Relaxed structures: PdGe

Biaxial strain was applied to PdGe in the (010) plane. Positive strain is tensile. The atoms and the rest of the lattice relaxed, so that the only stress is the imposed one.

PdGe (Pnma), -2% biaxial strain in the (010) plane, relaxed in PBEsol (VASP):
{"group": "Pnma", "cell": {"a": 5.595, "b": 3.684, "c": 6.075}, "sites": [["Ge", "4c", 0.1819, 0.25, 0.412], ["Pd", "4c", 0.0069, 0.25, 0.8123]]}

PdGe (Pnma), -1% biaxial strain in the (010) plane, relaxed in PBEsol (VASP):
{"group": "Pnma", "cell": {"a": 5.652, "b": 3.632, "c": 6.137}, "sites": [["Ge", "4c", 0.183, 0.25, 0.4155], ["Pd", "4c", 0.0061, 0.25, 0.8117]]}

PdGe (Pnma), +1% biaxial strain in the (010) plane, relaxed in PBEsol (VASP):
{"group": "Pnma", "cell": {"a": 5.766, "b": 3.52, "c": 6.261}, "sites": [["Ge", "4c", 0.1847, 0.25, 0.4225], ["Pd", "4c", 0.0048, 0.25, 0.8106]]}

PdGe (Pnma), +2% biaxial strain in the (010) plane, relaxed in PBEsol (VASP):
{"group": "Pnma", "cell": {"a": 5.823, "b": 3.455, "c": 6.323}, "sites": [["Ge", "4c", 0.1856, 0.25, 0.4259], ["Pd", "4c", 0.0043, 0.25, 0.81]]}

PdGe (Pnma), +2% biaxial strain in the (010) plane, other dimensions held, relaxed in PBEsol (VASP):
{"group": "Pnma", "cell": {"a": 5.823, "b": 3.579, "c": 6.323}, "sites": [["Ge", "4c", 0.1873, 0.25, 0.421], ["Pd", "4c", 0.0026, 0.25, 0.8092]]}
